Relaxed structures: In3Ga5TeSe7

One point defect at a time was put into In3Ga5TeSe7: Ga vacancy (site 1 of 5); In vacancy (site 2 of 3); In vacancy (site 3 of 3). The perfect cell has 48 atoms. Its lattice was held, and the atoms relaxed.

In3Ga5TeSe7 (P3m1), relaxed in r2SCAN+D3(BJ):
{"group": "P3m1", "cell": {"a": 3.885, "c": 33.156}, "sites": [["Ga", "1a", 0, 0, 0.467], ["Ga", "1a", 0, 0, 0.5404], ["Ga", "1a", 0, 0, 0.9543], ["Ga", "1b", "1/3", "2/3", 0.7044], ["Ga", "1c", "2/3", "1/3", 0.3019], ["In", "1a", 0, 0, 0.0331], ["In", "1b", "1/3", "2/3", 0.7831], ["In", "1c", "2/3", "1/3", 0.2235], ["Se", "1a", 0, 0, 0.3353], ["Se", "1a", 0, 0, 0.6711], ["Se", "1a", 0, 0, 0.8235], ["Se", "1b", "1/3", "2/3", 0.0735], ["Se", "1b", "1/3", "2/3", 0.9211], ["Se", "1c", "2/3", "1/3", 0.4341], ["Se", "1c", "2/3", "1/3", 0.5735], ["Te", "1a", 0, 0, 0.1751]]}

In3Ga5TeSe7 (P3m1), relaxed in rVV10:
{"group": "P3m1", "cell": {"a": 3.977, "c": 33.014}, "sites": [["Ga", "1a", 0, 0, 0.4665], ["Ga", "1a", 0, 0, 0.5418], ["Ga", "1a", 0, 0, 0.9532], ["Ga", "1b", "1/3", "2/3", 0.7031], ["Ga", "1c", "2/3", "1/3", 0.303], ["In", "1a", 0, 0, 0.0339], ["In", "1b", "1/3", "2/3", 0.7838], ["In", "1c", "2/3", "1/3", 0.2226], ["Se", "1a", 0, 0, 0.3372], ["Se", "1a", 0, 0, 0.669], ["Se", "1a", 0, 0, 0.825], ["Se", "1b", "1/3", "2/3", 0.0753], ["Se", "1b", "1/3", "2/3", 0.9192], ["Se", "1c", "2/3", "1/3", 0.4326], ["Se", "1c", "2/3", "1/3", 0.5757], ["Te", "1a", 0, 0, 0.1729]]}

In3Ga5TeSe7 (P3m1), relaxed in r2SCAN+D4:
{"group": "P3m1", "cell": {"a": 3.889, "c": 33.321}, "sites": [["Ga", "1a", 0, 0, 0.0456], ["Ga", "1a", 0, 0, 0.4597], ["Ga", "1a", 0, 0, 0.5328], ["Ga", "1b", "1/3", "2/3", 0.2956], ["Ga", "1c", "2/3", "1/3", 0.698], ["In", "1a", 0, 0, 0.9672], ["In", "1b", "1/3", "2/3", 0.2172], ["In", "1c", "2/3", "1/3", 0.7761], ["Se", "1a", 0, 0, 0.177], ["Se", "1a", 0, 0, 0.3287], ["Se", "1a", 0, 0, 0.6648], ["Se", "1b", "1/3", "2/3", 0.0787], ["Se", "1b", "1/3", "2/3", 0.927], ["Se", "1c", "2/3", "1/3", 0.4268], ["Se", "1c", "2/3", "1/3", 0.5656], ["Te", "1a", 0, 0, 0.8242]]}

A neutral Ga vacancy (site 1 of 5) in In3Ga5TeSe7 (P3m1), 48-atom cell, relaxed in r2SCAN+D3(BJ):
{"group": "P31m", "cell": {"a": 6.729, "c": 33.156}, "sites": [["Ga", "1a", 0, 0, 0.0475], ["Ga", "1a", 0, 0, 0.5451], ["Ga", "2b", "1/3", "2/3", 0.0475], ["Ga", "2b", "1/3", "2/3", 0.4453], ["Ga", "2b", "1/3", "2/3", 0.5211], ["Ga", "3c", 0, 0.3323, 0.3001], ["Ga", "3c", 0, 0.6657, 0.6957], ["In", "1a", 0, 0, 0.9686], ["In", "2b", "1/3", "2/3", 0.9685], ["In", "3c", 0, 0.333, 0.2211], ["In", "3c", 0, 0.6664, 0.7744], ["Se", "1a", 0, 0, 0.1803], ["Se", "1a", 0, 0, 0.3334], ["Se", "1a", 0, 0, 0.6626], ["Se", "2b", "1/3", "2/3", 0.1804], ["Se", "2b", "1/3", "2/3", 0.3329], ["Se", "2b", "1/3", "2/3", 0.6623], ["Se", "3c", 0, 0.3333, 0.9278], ["Se", "3c", 0, 0.3333, 0.0807], ["Se", "3c", 0, 0.6576, 0.5608], ["Se", "3c", 0, 0.6892, 0.4305], ["Te", "1a", 0, 0, 0.8233], ["Te", "2b", "1/3", "2/3", 0.8234]]}

A neutral Ga vacancy (site 1 of 5) in In3Ga5TeSe7 (P3m1), 48-atom cell, relaxed in rVV10:
{"group": "P31m", "cell": {"a": 6.889, "c": 33.014}, "sites": [["Ga", "1a", 0, 0, 0.0482], ["Ga", "1a", 0, 0, 0.55], ["Ga", "2b", "1/3", "2/3", 0.0482], ["Ga", "2b", "1/3", "2/3", 0.4435], ["Ga", "2b", "1/3", "2/3", 0.522], ["Ga", "3c", 0, 0.3315, 0.3004], ["Ga", "3c", 0, 0.6648, 0.6951], ["In", "1a", 0, 0, 0.9673], ["In", "2b", "1/3", "2/3", 0.9673], ["In", "3c", 0, 0.3326, 0.2195], ["In", "3c", 0, 0.666, 0.7757], ["Se", "1a", 0, 0, 0.1778], ["Se", "1a", 0, 0, 0.335], ["Se", "1a", 0, 0, 0.6613], ["Se", "2b", "1/3", "2/3", 0.1781], ["Se", "2b", "1/3", "2/3", 0.334], ["Se", "2b", "1/3", "2/3", 0.6606], ["Se", "3c", 0, 0.3333, 0.9257], ["Se", "3c", 0, 0.3334, 0.0823], ["Se", "3c", 0, 0.6563, 0.5637], ["Se", "3c", 0, 0.6905, 0.4285], ["Te", "1a", 0, 0, 0.8255], ["Te", "2b", "1/3", "2/3", 0.8258]]}

A neutral Ga vacancy (site 1 of 5) in In3Ga5TeSe7 (P3m1), 48-atom cell, relaxed in r2SCAN+D4:
{"group": "P31m", "cell": {"a": 6.735, "c": 33.321}, "sites": [["Ga", "1a", 0, 0, 0.4549], ["Ga", "1a", 0, 0, 0.9525], ["Ga", "2b", "1/3", "2/3", 0.4791], ["Ga", "2b", "1/3", "2/3", 0.5546], ["Ga", "2b", "1/3", "2/3", 0.9525], ["Ga", "3c", 0, 0.3342, 0.3045], ["Ga", "3c", 0, 0.6677, 0.6998], ["In", "1a", 0, 0, 0.0311], ["In", "2b", "1/3", "2/3", 0.0311], ["In", "3c", 0, 0.3336, 0.2262], ["In", "3c", 0, 0.6669, 0.7784], ["Se", "1a", 0, 0, 0.3375], ["Se", "1a", 0, 0, 0.6667], ["Se", "1a", 0, 0, 0.819], ["Se", "2b", "1/3", "2/3", 0.3377], ["Se", "2b", "1/3", "2/3", 0.6672], ["Se", "2b", "1/3", "2/3", 0.8188], ["Se", "3c", 0, 0.3113, 0.5694], ["Se", "3c", 0, 0.3423, 0.4396], ["Se", "3c", 0, 0.6667, 0.9195], ["Se", "3c", 0, 0.6667, 0.0716], ["Te", "1a", 0, 0, 0.1776], ["Te", "2b", "1/3", "2/3", 0.1775]]}

A neutral In vacancy (site 2 of 3) in In3Ga5TeSe7 (P3m1), 48-atom cell, relaxed in r2SCAN+D3(BJ):
47
Lattice="5.8273 3.3644 0 5.8273 -3.3644 0 0 0 -33.1559" pbc="T T T"
Se 6.745 -2.829 -32.004
In 3.532 -0.292 -31.887
In 7.334 -0.15 -31.887
Se 9.335 0.835 -30.606
Se 5.384 0.946 -30.603
Te 3.754 -0.089 -27.584
Te 7.635 -0.084 -27.583
Te 5.714 3.29 -27.571
In 3.757 2.159 -25.955
In 5.698 -1.199 -25.934
In 7.647 2.156 -25.935
Ga 5.7 -1.197 -23.325
Ga 3.766 2.165 -23.341
Ga 7.648 2.157 -23.326
Se 3.76 -0.074 -22.221
Se 7.651 -0.085 -22.221
Se 5.705 3.285 -22.223
Se 5.817 -1.117 -18.797
Se 9.702 -1.116 -18.797
Se 7.759 2.248 -18.797
Ga 5.817 -3.359 -17.697
Ga 3.875 0.005 -17.698
Ga 7.76 0.005 -17.698
Ga 5.826 -3.354 -15.255
Ga 3.884 0.011 -15.256
Ga 7.768 0.011 -15.256
Se 1.942 -1.11 -14.157
Se 5.826 -1.11 -14.157
Se 9.711 -1.11 -14.157
Se 6.01 -3.245 -10.755
Se 4.064 0.119 -10.753
Se 7.95 0.116 -10.754
Ga 4.068 -2.125 -9.646
Ga 7.952 -2.124 -9.638
Ga 6.01 1.241 -9.646
In 4.078 -2.121 -7.028
In 7.959 -2.12 -7.016
In 6.018 1.247 -7.028
Se 6.015 -3.243 -5.682
Se 4.081 0.12 -5.687
Se 7.961 0.13 -5.686
Se 8.063 -2.067 -2.514
Se 4.213 -2.15 -2.27
Se 6.066 1.369 -2.27
Ga 8.009 0.114 -1.264
Ga 4.098 0.159 -1.264
Ga 6.252 -3.113 -1.226

A neutral In vacancy (site 2 of 3) in In3Ga5TeSe7 (P3m1), 48-atom cell, relaxed in rVV10:
47
Lattice="5.966 3.4445 0 5.966 -3.4445 0 0 0 -33.0137" pbc="T T T"
Se 6.878 -2.914 -31.828
In 3.591 -0.294 -31.723
In 7.503 -0.181 -31.722
Se 9.577 0.833 -30.446
Se 5.506 0.994 -30.445
Te 3.846 -0.098 -27.489
Te 7.819 -0.093 -27.488
Te 5.858 3.365 -27.487
In 5.837 -1.237 -25.815
In 3.857 2.208 -25.842
In 7.829 2.202 -25.816
Ga 3.856 2.21 -23.17
Ga 5.831 -1.237 -23.148
Ga 7.824 2.2 -23.149
Se 3.845 -0.083 -22.021
Se 7.831 -0.097 -22.021
Se 5.837 3.354 -22.015
Se 5.931 -1.152 -18.759
Se 9.909 -1.152 -18.759
Se 7.92 2.292 -18.759
Ga 3.943 -0.004 -17.635
Ga 7.92 -0.004 -17.635
Ga 11.898 -0.004 -17.635
Ga 3.957 0.005 -15.142
Ga 7.934 0.005 -15.142
Ga 11.911 0.005 -15.141
Se 5.946 -1.142 -14.018
Se 9.923 -1.143 -14.018
Se 7.935 2.302 -14.018
Se 6.182 -3.302 -10.811
Se 4.189 0.142 -10.808
Se 8.168 0.14 -10.808
Ga 4.195 -2.154 -9.675
Ga 8.171 -2.153 -9.668
Ga 6.183 1.293 -9.675
In 4.206 -2.15 -7.002
In 8.178 -2.15 -6.992
In 6.192 1.3 -7.002
Se 6.19 -3.298 -5.634
Se 4.209 0.145 -5.643
Se 8.181 0.154 -5.642
Se 8.239 -2.126 -2.581
Se 4.305 -2.207 -2.342
Se 6.202 1.396 -2.343
Ga 6.384 -3.197 -1.273
Ga 8.191 0.112 -1.297
Ga 4.188 0.158 -1.298

A neutral In vacancy (site 2 of 3) in In3Ga5TeSe7 (P3m1), 48-atom cell, relaxed in r2SCAN+D4:
47
Lattice="5.8331 3.3677 0 5.8331 -3.3677 0 0 0 -33.3205" pbc="T T T"
Se 6.758 -2.827 -32.174
In 3.541 -0.291 -32.051
In 7.346 -0.145 -32.05
Se 9.346 0.84 -30.77
Se 5.393 0.947 -30.767
Te 3.756 -0.088 -27.7
Te 7.641 -0.082 -27.699
Te 5.715 3.293 -27.693
In 5.703 -1.202 -26.054
In 3.759 2.162 -26.072
In 7.65 2.161 -26.055
Ga 3.769 2.168 -23.457
Ga 5.705 -1.199 -23.443
Ga 7.654 2.161 -23.444
Se 3.763 -0.074 -22.34
Se 7.657 -0.083 -22.34
Se 5.71 3.289 -22.34
Se 1.938 -1.116 -18.88
Se 5.827 -1.116 -18.88
Se 9.715 -1.116 -18.88
Ga 5.827 -3.361 -17.781
Ga 3.883 0.007 -17.781
Ga 7.771 0.007 -17.781
Ga 5.835 -3.356 -15.338
Ga 3.891 0.012 -15.339
Ga 7.78 0.012 -15.339
Se 1.947 -1.111 -14.242
Se 5.836 -1.111 -14.242
Se 9.724 -1.111 -14.242
Se 6.011 -3.253 -10.798
Se 4.063 0.115 -10.796
Se 7.953 0.112 -10.796
Ga 4.067 -2.131 -9.689
Ga 7.955 -2.13 -9.682
Ga 6.01 1.238 -9.689
In 4.076 -2.127 -7.07
In 7.961 -2.127 -7.058
In 6.018 1.244 -7.07
Se 6.016 -3.25 -5.725
Se 4.079 0.116 -5.73
Se 7.962 0.125 -5.73
Se 8.076 -2.066 -2.519
Se 4.221 -2.15 -2.271
Se 6.076 1.372 -2.271
Ga 8.02 0.115 -1.265
Ga 4.105 0.162 -1.265
Ga 6.264 -3.113 -1.23

A neutral In vacancy (site 3 of 3) in In3Ga5TeSe7 (P3m1), 48-atom cell, relaxed in r2SCAN+D3(BJ):
47
Lattice="5.8273 3.3644 0 5.8273 -3.3644 0 0 0 -33.1559" pbc="T T T"
In 5.675 -3.273 -32.199
In 3.731 0.091 -32.169
In 7.616 0.09 -32.199
Se 7.609 -2.148 -30.835
Se 5.682 1.217 -30.837
Se 9.559 1.203 -30.837
Te 5.807 -3.35 -27.387
Te 3.864 0.014 -27.385
Te 7.749 0.014 -27.387
In 1.922 -1.108 -25.762
In 5.808 -1.108 -25.761
In 9.692 -1.107 -25.762
Ga 1.933 -1.114 -23.154
Ga 5.818 -1.114 -23.154
Ga 9.703 -1.114 -23.154
Se 5.818 -3.357 -22.05
Se 3.876 0.008 -22.05
Se 7.761 0.008 -22.05
Se 2.142 -1.233 -18.659
Se 6.024 -1.233 -18.653
Se 4.083 2.129 -18.659
Ga 0.199 -0.114 -17.556
Ga 4.082 -0.111 -17.551
Ga 7.97 -0.112 -17.556
Ga 0.209 -0.12 -15.116
Ga 4.093 -0.118 -15.109
Ga 7.98 -0.117 -15.116
Se 6.041 -1.242 -14.028
Se 4.094 2.129 -14.019
Se 7.976 2.122 -14.019
Se 4.221 -0.192 -10.864
Se 8.052 -0.26 -10.611
Se 0.369 -0.11 -10.611
Ga 4.168 -2.368 -9.602
Ga 2.411 0.853 -9.57
Ga 6.079 0.942 -9.602
Se 2.907 0.567 -7.195
In 9.326 1.252 -7.063
In 5.523 1.395 -7.063
Se 5.523 -3.083 -5.827
Se 7.376 0.126 -5.827
Se 7.617 -2.152 -2.75
Se 3.72 -2.135 -2.743
Se 5.654 1.214 -2.743
Ga 5.666 -3.265 -1.664
Ga 7.605 0.094 -1.664
Ga 3.718 0.099 -1.628

A neutral In vacancy (site 3 of 3) in In3Ga5TeSe7 (P3m1), 48-atom cell, relaxed in rVV10:
47
Lattice="5.966 3.4445 0 5.966 -3.4445 0 0 0 -33.0137" pbc="T T T"
In 5.808 -3.35 -32.02
In 3.818 0.095 -31.988
In 7.796 0.093 -32.02
Se 7.788 -2.198 -30.631
Se 5.816 1.247 -30.634
Se 9.785 1.233 -30.634
Te 5.935 -3.424 -27.331
Te 3.946 0.02 -27.327
Te 7.923 0.02 -27.331
In 1.957 -1.129 -25.683
In 5.937 -1.129 -25.682
In 9.913 -1.126 -25.683
Ga 1.968 -1.134 -23.019
Ga 5.947 -1.134 -23.018
Ga 9.923 -1.134 -23.019
Se 5.946 -3.431 -21.886
Se 3.958 0.014 -21.887
Se 7.935 0.014 -21.886
Se 2.198 -1.265 -18.636
Se 6.172 -1.265 -18.629
Se 4.186 2.177 -18.636
Ga 0.209 -0.12 -17.507
Ga 4.183 -0.116 -17.502
Ga 8.165 -0.117 -17.507
Ga 4.199 -0.125 -15.007
Ga 8.177 -0.123 -15.014
Ga 6.186 3.316 -15.014
Se 6.193 -1.277 -13.901
Se 4.198 2.175 -13.89
Se 8.172 2.169 -13.89
Se 4.32 -0.196 -10.889
Se 8.25 -0.271 -10.64
Se 0.384 -0.117 -10.64
Ga 4.276 -2.428 -9.594
Ga 2.466 0.875 -9.577
Ga 6.232 0.959 -9.594
Se 2.966 0.586 -7.118
In 9.559 1.3 -7.003
In 5.645 1.409 -7.003
Se 5.699 -3.145 -5.79
Se 7.564 0.085 -5.79
Se 3.807 -2.185 -2.789
Se 7.795 -2.202 -2.796
Se 5.787 1.244 -2.789
Ga 5.797 -3.341 -1.681
Ga 7.783 0.098 -1.681
Ga 3.803 0.103 -1.644

A neutral In vacancy (site 3 of 3) in In3Ga5TeSe7 (P3m1), 48-atom cell, relaxed in r2SCAN+D4:
47
Lattice="5.8331 3.3677 0 5.8331 -3.3677 0 0 0 -33.3205" pbc="T T T"
In 5.68 -3.276 -32.37
In 7.624 0.09 -32.37
In 3.734 0.091 -32.341
Se 7.617 -2.15 -31.007
Se 5.687 1.218 -31.009
Se 9.568 1.205 -31.009
Te 5.817 -3.356 -27.499
Te 3.873 0.011 -27.497
Te 7.762 0.011 -27.499
In 1.929 -1.112 -25.874
In 5.819 -1.112 -25.874
In 9.707 -1.111 -25.874
Ga 1.939 -1.117 -23.265
Ga 5.828 -1.117 -23.265
Ga 9.717 -1.117 -23.265
Se 5.828 -3.363 -22.161
Se 3.884 0.005 -22.162
Se 7.773 0.005 -22.161
Se 2.142 -1.233 -18.739
Se 6.028 -1.233 -18.734
Se 4.085 2.133 -18.739
Ga 0.197 -0.113 -17.638
Ga 4.084 -0.11 -17.632
Ga 7.976 -0.111 -17.638
Ga 0.206 -0.118 -15.197
Ga 4.095 -0.117 -15.189
Ga 7.985 -0.115 -15.197
Se 6.044 -1.242 -14.109
Se 4.095 2.132 -14.1
Se 7.981 2.126 -14.1
Se 4.223 -0.191 -10.915
Se 8.057 -0.259 -10.659
Se 0.367 -0.109 -10.659
Ga 4.169 -2.368 -9.651
Ga 6.082 0.945 -9.651
Ga 2.412 0.855 -9.621
Se 2.909 0.568 -7.246
In 9.332 1.253 -7.11
In 5.527 1.399 -7.11
Se 5.523 -3.086 -5.871
Se 7.38 0.131 -5.871
Se 7.624 -2.154 -2.757
Se 3.724 -2.138 -2.75
Se 5.661 1.215 -2.75
Ga 5.672 -3.268 -1.671
Ga 7.613 0.094 -1.671
Ga 3.722 0.099 -1.637
